Relaxed structures: Li2TaNbO6

Films of Li2TaNbO6 with (11-20) faces were cut to different thicknesses. Each has the bulk's composition, and bare surfaces. Indices refer to the conventional cell of the ordered crystal (R-3). The in-plane lattice was held at the bulk's, and all atoms relaxed.

Li2TaNbO6 (R-3), relaxed in r2SCAN:
{"group": "R-3", "cell": {"a": 5.165, "c": 13.743}, "sites": [["Li", "6c", 0, 0, 0.2217], ["Nb", "3b", 0, 0, 0.5], ["O", "18f", 0.0056, 0.6251, 0.7523], ["Ta", "3a", 0, 0, 0]]}

Li2TaNbO6 (R-3), relaxed in r2SCAN+D3(BJ)-ATM:
{"group": "R-3", "cell": {"a": 5.15, "c": 13.719}, "sites": [["Li", "6c", 0, 0, 0.2211], ["Nb", "3b", 0, 0, 0.5], ["O", "18f", 0.0057, 0.3791, 0.7523], ["Ta", "3a", 0, 0, 0]]}

The (11-20) surface of Li2TaNbO6 (R-3), 5.2 Å film, relaxed in r2SCAN:
20
Lattice="7.5202 -0.0051 0 -0.4222 5.4497 0 0 0 17.5796" pbc="T T F"
O 7.04 1.238 6.034
Li 5.272 0.695 6.49
O 1.918 2.499 6.938
O 3.499 4.852 6.852
Li 2.332 0.471 7.261
Nb -0.076 2.388 7.325
O 5.297 2.652 7.41
Ta 3.522 3.256 7.752
O -0.011 4.298 8.09
O 3.364 1.316 8.758
O 0.185 1.406 8.822
O 3.138 3.874 9.49
Ta 7.125 4.911 9.827
O 5.772 0.065 10.17
Nb 3.625 0.334 10.254
Li 1.217 2.252 10.318
O 1.631 0.223 10.642
O 7.148 3.315 10.727
Li 5.797 2.022 11.09
O 4.029 1.48 11.546

The (11-20) surface of Li2TaNbO6 (R-3), 5.2 Å film, relaxed in r2SCAN+D3(BJ)-ATM:
20
Lattice="7.5021 -0.0087 0 -0.4239 5.4383 0 0 0 17.5796" pbc="T T F"
O 7.009 1.23 6.042
Li 5.246 0.689 6.519
O 1.911 2.481 6.932
O 3.475 4.838 6.87
Li 2.286 0.442 7.282
Nb -0.084 2.39 7.326
O 5.288 2.659 7.437
Ta 3.5 3.241 7.764
O 0.03 4.308 8.077
O 3.352 1.302 8.756
O 0.187 1.412 8.824
O 3.085 3.845 9.502
Ta 7.118 4.904 9.815
O 5.753 0.047 10.143
Nb 3.623 0.325 10.253
Li 1.253 2.273 10.297
O 1.628 0.234 10.648
O 7.142 3.307 10.71
Li 5.795 2.017 11.061
O 4.032 1.477 11.538

The (11-20) surface of Li2TaNbO6 (R-3), 7.7 Å film, relaxed in r2SCAN:
30
Lattice="7.5202 -0.0051 0 -0.4222 5.4497 0 0 0 20.1614" pbc="T T F"
O 6.434 1.318 6.408
O 2.987 4.272 6.536
Li 4.67 5.379 6.988
O 1.491 2.053 7.255
Li 1.975 0.04 7.454
Nb 7.091 2.516 7.524
Ta 3.247 2.883 7.654
O 5.167 3.219 7.719
O 3.808 0.894 8.313
O -0.036 4.504 8.352
O 6.987 1.704 9.194
O 2.777 3.672 9.28
Li 5.46 2.901 9.772
O 5.22 4.854 10.004
Ta 0 0 10.081
Nb 3.76 -0.003 10.081
O 1.878 0.591 10.157
Li 1.638 2.544 10.389
O 4.321 1.772 10.881
O 0.111 3.74 10.968
O 7.134 0.94 11.81
O 3.289 4.55 11.848
O 1.931 2.225 12.442
Ta 3.851 2.562 12.508
Nb 0.007 2.929 12.637
Li 5.123 5.405 12.707
O 5.607 3.391 12.906
Li 2.428 0.066 13.173
O 4.111 1.172 13.625
O 0.664 4.127 13.754

The (11-20) surface of Li2TaNbO6 (R-3), 7.7 Å film, relaxed in r2SCAN+D3(BJ)-ATM:
30
Lattice="7.5021 -0.0087 0 -0.4239 5.4383 0 0 0 20.1614" pbc="T T F"
O 6.409 1.31 6.412
O 2.969 4.262 6.541
Li 4.659 5.357 7
O 1.483 2.037 7.26
Li 1.967 0.035 7.462
Nb 7.07 2.507 7.527
Ta 3.234 2.872 7.657
O 5.152 3.219 7.72
O 3.806 0.89 8.314
O -0.037 4.495 8.351
O 6.961 1.698 9.198
O 2.763 3.661 9.283
Li 5.444 2.891 9.771
O 5.205 4.833 10.008
Ta 0 0 10.081
Nb 3.751 -0.004 10.081
O 1.873 0.597 10.153
Li 1.634 2.539 10.39
O 4.315 1.768 10.879
O 0.118 3.731 10.964
O 7.115 0.934 11.81
O 3.272 4.539 11.847
O 1.926 2.21 12.442
Ta 3.844 2.557 12.504
Nb 0.008 2.923 12.634
Li 5.112 5.394 12.7
O 5.595 3.393 12.902
Li 2.419 0.072 13.161
O 4.109 1.168 13.621
O 0.669 4.12 13.749

The (11-20) surface of Li2TaNbO6 (R-3), 10.3 Å film, relaxed in r2SCAN:
40
Lattice="7.5202 -0.0051 0 -0.4222 5.4497 0 0 0 22.7433" pbc="T T F"
O 6.834 1.018 6.497
O 3.334 4.659 6.689
O 1.666 2.454 6.832
Li 2.117 0.205 7.205
Li 5.217 5.173 7.205
Nb 7.318 2.424 7.444
O 5.333 3.009 7.563
Ta 3.378 3.097 7.604
O 0.101 4.456 8.286
O 3.246 1.165 8.524
O 0.13 1.71 9.112
O 2.904 3.763 9.269
O 5.613 0.024 9.43
Ta -0.392 5.191 9.943
Nb 3.772 0.186 10.034
Li 5.891 2.144 10.213
Li 1.768 2.356 10.179
O 1.811 0.154 10.621
O 6.837 3.65 10.961
O 4.137 1.695 11.136
O 6.932 1.022 11.607
O 3.81 4.517 11.782
O 1.738 2.568 12.122
Li 5.178 0.573 12.53
Li 1.781 0.366 12.564
Nb 7.297 2.531 12.709
Ta 3.519 2.981 12.8
O 5.456 2.693 13.314
O 0.223 4.409 13.474
O 3.419 1.012 13.631
O 0.303 1.557 14.219
O 3.026 3.716 14.458
Ta -0.252 5.075 15.139
O 5.313 5.158 15.181
Nb 3.751 0.293 15.3
Li 1.432 2.517 15.538
Li 5.429 2.994 15.538
O 1.883 0.269 15.911
O -0.208 3.513 16.054
O 4.235 1.7 16.246

The (11-20) surface of Li2TaNbO6 (R-3), 10.3 Å film, relaxed in PBEsol:
40
Lattice="7.5146 0.0002 0 -0.4181 5.4434 0 0 0 22.7433" pbc="T T F"
O 6.89 1.126 6.442
O 3.43 4.671 6.756
O 1.755 2.479 6.867
Li 2.163 0.203 7.246
Li 5.523 0.066 7.25
Nb -0.106 2.472 7.465
O 5.374 2.882 7.742
Ta 3.457 3.103 7.682
O 0.118 4.466 8.257
O 3.248 1.168 8.58
O 0.213 1.693 9.107
O 2.94 3.763 9.338
O 5.619 0.071 9.428
Ta -0.383 5.194 9.933
Nb 3.783 0.182 10.092
Li 5.849 2.17 10.089
Li 1.826 2.32 10.178
O 1.817 0.128 10.635
O 6.807 3.639 10.926
O 4.115 1.706 11.173
O 6.948 1.016 11.57
O 3.838 4.527 11.817
O 1.732 2.594 12.108
Li 1.722 0.401 12.565
Li 5.214 0.552 12.654
Nb 7.28 2.54 12.652
Ta 3.513 2.971 12.81
O 5.444 2.651 13.315
O 0.191 4.402 13.406
O 3.335 1.029 13.637
O 0.301 1.553 14.163
O 3.012 3.699 14.486
O 5.271 5.284 15.002
Ta -0.326 5.062 15.061
Nb 3.654 0.25 15.278
Li 1.385 2.519 15.497
Li 5.54 2.656 15.493
O 1.794 0.243 15.876
O 7.214 3.495 15.987
O 4.173 1.596 16.301

The (11-20) surface of Li2TaNbO6 (R-3), 10.3 Å film, relaxed in r2SCAN+D3(BJ)-ATM:
40
Lattice="7.5021 -0.0087 0 -0.4239 5.4383 0 0 0 22.7433" pbc="T T F"
O 6.813 1.013 6.511
O 3.327 4.656 6.713
O 1.664 2.448 6.835
Li 2.101 0.197 7.231
Li 5.212 5.155 7.24
Nb 7.304 2.418 7.454
O 5.321 3.001 7.587
Ta 3.369 3.089 7.618
O 0.107 4.453 8.289
O 3.223 1.164 8.544
O 0.139 1.709 9.121
O 2.891 3.75 9.285
O 5.599 0.026 9.423
Nb 3.764 0.18 10.045
Ta -0.394 5.181 9.95
Li 5.87 2.136 10.202
Li 1.777 2.336 10.175
O 1.807 0.146 10.637
O 6.802 3.634 10.959
O 4.129 1.695 11.139
O 6.912 1.011 11.604
O 3.815 4.51 11.785
O 1.732 2.568 12.107
Li 5.171 0.57 12.541
Li 1.762 0.379 12.568
Nb 7.277 2.526 12.698
Ta 3.509 2.972 12.793
O 5.442 2.68 13.32
O 0.224 4.403 13.459
O 3.4 1.005 13.622
O 0.316 1.55 14.199
O 3.009 3.7 14.454
Ta -0.254 5.064 15.125
O 5.296 5.143 15.156
Nb 3.738 0.288 15.289
Li 1.438 2.518 15.512
Li 5.405 2.99 15.503
O 1.876 0.266 15.909
O -0.212 3.498 16.03
O 4.228 1.693 16.233
